Relaxed structures: LaY3Ag2

In LaY3Ag2, a fraction x of the La atoms was replaced by Ce. Every composition used one cell of 12 atoms with 2 of these sites, and the atoms and the lattice relaxed.

LaY3Ag2 (P4/mmm), relaxed in LDA (our DFT code):
{"group": "P4/mmm", "cell": {"a": 3.539, "c": 12.059}, "sites": [["Ag", "2g", 0, 0, 0.3524], ["La", "1a", 0, 0, 0], ["Y", "1d", 0.5, 0.5, 0.5], ["Y", "2h", 0.5, 0.5, 0.2079]]}

LaY3Ag2 (P4/mmm), relaxed in r2SCAN (our DFT code):
{"group": "P4/mmm", "cell": {"a": 3.621, "c": 12.741}, "sites": [["Ag", "2g", 0, 0, 0.3559], ["La", "1a", 0, 0, 0], ["Y", "1d", 0.5, 0.5, 0.5], ["Y", "2h", 0.5, 0.5, 0.2167]]}

LaCeY6Ag4 (I4/mmm), spin-polarized, relaxed in LDA (our DFT code) (doubtful):
{"group": "I4/mmm", "cell": {"a": 4.975, "c": 23.605}, "sites": [["Ag", "4e", 0, 0, 0.1745], ["Ag", "4e", 0, 0, 0.3256], ["Ce", "2a", 0, 0, 0], ["La", "2b", 0, 0, 0.5], ["Y", "4d", 0, 0.5, 0.25], ["Y", "8g", 0, 0.5, 0.0992]]}

CeY3Ag2 (P4/mmm), relaxed in PBEsol (VASP):
{"group": "P4/mmm", "cell": {"a": 3.54, "c": 11.823}, "sites": [["Ag", "2g", 0, 0, 0.3467], ["Ce", "1a", 0, 0, 0], ["Y", "1d", 0.5, 0.5, 0.5], ["Y", "2h", 0.5, 0.5, 0.193]]}

CeY3Ag2 (P4/mmm), relaxed in LDA (our DFT code):
{"group": "P4/mmm", "cell": {"a": 3.498, "c": 11.651}, "sites": [["Ag", "2g", 0, 0, 0.3463], ["Ce", "1a", 0, 0, 0], ["Y", "1d", 0.5, 0.5, 0.5], ["Y", "2h", 0.5, 0.5, 0.1923]]}

CeY3Ag2 (P4/mmm), relaxed in r2SCAN (our DFT code):
{"group": "P4/mmm", "cell": {"a": 3.596, "c": 12.089}, "sites": [["Ag", "2g", 0, 0, 0.3478], ["Ce", "1a", 0, 0, 0], ["Y", "1d", 0.5, 0.5, 0.5], ["Y", "2h", 0.5, 0.5, 0.1967]]}
